Relaxed structures: HfZr4O10

Hydrostatic pressure was applied to HfZr4O10. The atoms and the lattice relaxed at each pressure.

HfZr4O10 (R-3m), at 3 GPa, relaxed in PBE (VASP):
{"group": "R-3m", "cell": {"a": 3.598, "c": 44.066}, "sites": [["Hf", "3a", 0, 0, 0], ["O", "6c", 0, 0, 0.0494], ["O", "6c", 0, 0, 0.15], ["O", "6c", 0, 0, 0.2503], ["O", "6c", 0, 0, 0.3495], ["O", "6c", 0, 0, 0.4498], ["Zr", "6c", 0, 0, 0.2001], ["Zr", "6c", 0, 0, 0.3996]]}

HfZr4O10 (R-3m), at 6 GPa, relaxed in PBE (VASP):
{"group": "R-3m", "cell": {"a": 3.584, "c": 43.895}, "sites": [["Hf", "3a", 0, 0, 0], ["O", "6c", 0, 0, 0.0494], ["O", "6c", 0, 0, 0.15], ["O", "6c", 0, 0, 0.2503], ["O", "6c", 0, 0, 0.3495], ["O", "6c", 0, 0, 0.4498], ["Zr", "6c", 0, 0, 0.2001], ["Zr", "6c", 0, 0, 0.3996]]}

HfZr4O10 (R-3m), at 9 GPa, relaxed in PBE (VASP):
{"group": "R-3m", "cell": {"a": 3.571, "c": 43.733}, "sites": [["Hf", "3a", 0, 0, 0], ["O", "6c", 0, 0, 0.0494], ["O", "6c", 0, 0, 0.15], ["O", "6c", 0, 0, 0.2503], ["O", "6c", 0, 0, 0.3496], ["O", "6c", 0, 0, 0.4498], ["Zr", "6c", 0, 0, 0.2001], ["Zr", "6c", 0, 0, 0.3996]]}
